Relaxed structures: CaAg2

In CaAg2, a fraction x of the Ca atoms was replaced by Sr. Every composition used one cell of 12 atoms with 4 of these sites, and the atoms and the lattice relaxed.

CaAg2 (C2/c), relaxed in r2SCAN (VASP):
{"group": "C2/c", "cell": {"a": 8.612, "b": 8.176, "c": 4.666, "beta": 122.51}, "sites": [["Ag", "8f", 0.1989, 0.0883, 0.9488], ["Ca", "4e", 0, 0.2967, 0.25]]}

CaAg2 (C2/c), relaxed in PBEsol (VASP):
{"group": "C2/c", "cell": {"a": 8.502, "b": 8.094, "c": 4.62, "beta": 122.72}, "sites": [["Ag", "8f", 0.1986, 0.0884, 0.9484], ["Ca", "4e", 0, 0.2964, 0.25]]}

SrCa3Ag8 (C2), relaxed in PBEsol (VASP):
{"group": "C2", "cell": {"a": 8.649, "b": 8.094, "c": 8.618, "beta": 114.57}, "sites": [["Ag", "4c", 0.0965, 0.0355, 0.4002], ["Ag", "4c", 0.0993, 0.5378, 0.9049], ["Ag", "4c", 0.1469, 0.2127, 0.8545], ["Ag", "4c", 0.1542, 0.7122, 0.343], ["Ca", "2a", 0, 0.9192, 0], ["Ca", "4c", 0.2484, 0.8298, 0.751], ["Sr", "2b", 0, 0.4251, 0.5]]}

SrCaAg4 (C2), relaxed in r2SCAN (VASP):
{"group": "C2", "cell": {"a": 8.873, "b": 8.2, "c": 4.745, "beta": 122.23}, "sites": [["Ag", "4c", 0.1928, 0.9113, 0.1928], ["Ag", "4c", 0.1986, 0.0865, 0.6985], ["Ca", "2b", 0, 0.7066, 0.5], ["Sr", "2a", 0, 0.2978, 0]]}

SrCaAg4 (C2), relaxed in PBEsol (VASP):
{"group": "C2", "cell": {"a": 8.747, "b": 8.113, "c": 4.696, "beta": 122.42}, "sites": [["Ag", "4c", 0.1925, 0.9111, 0.1924], ["Ag", "4c", 0.1974, 0.0868, 0.6973], ["Ca", "2b", 0, 0.706, 0.5], ["Sr", "2a", 0, 0.2983, 0]]}

Sr3CaAg8 (C2), relaxed in PBEsol (VASP):
{"group": "C2", "cell": {"a": 8.855, "b": 8.128, "c": 8.848, "beta": 115.26}, "sites": [["Ag", "4c", 0.0967, 0.4622, 0.4013], ["Ag", "4c", 0.0982, 0.9617, 0.9045], ["Ag", "4c", 0.1521, 0.2874, 0.8504], ["Ag", "4c", 0.1548, 0.7864, 0.3415], ["Ca", "2a", 0, 0.5827, 0], ["Sr", "2b", 0, 0.0773, 0.5], ["Sr", "4c", 0.2493, 0.6724, 0.7511]]}

SrAg2 (C2/c), relaxed in r2SCAN (VASP):
{"group": "C2/c", "cell": {"a": 9.091, "b": 8.254, "c": 4.821, "beta": 122.01}, "sites": [["Ag", "8f", 0.1946, 0.0869, 0.9448], ["Sr", "4e", 0, 0.2946, 0.25]]}

SrAg2 (C2/c), relaxed in PBEsol (VASP):
{"group": "C2/c", "cell": {"a": 8.946, "b": 8.155, "c": 4.769, "beta": 122.2}, "sites": [["Ag", "8f", 0.1928, 0.0873, 0.9425], ["Sr", "4e", 0, 0.2961, 0.25]]}
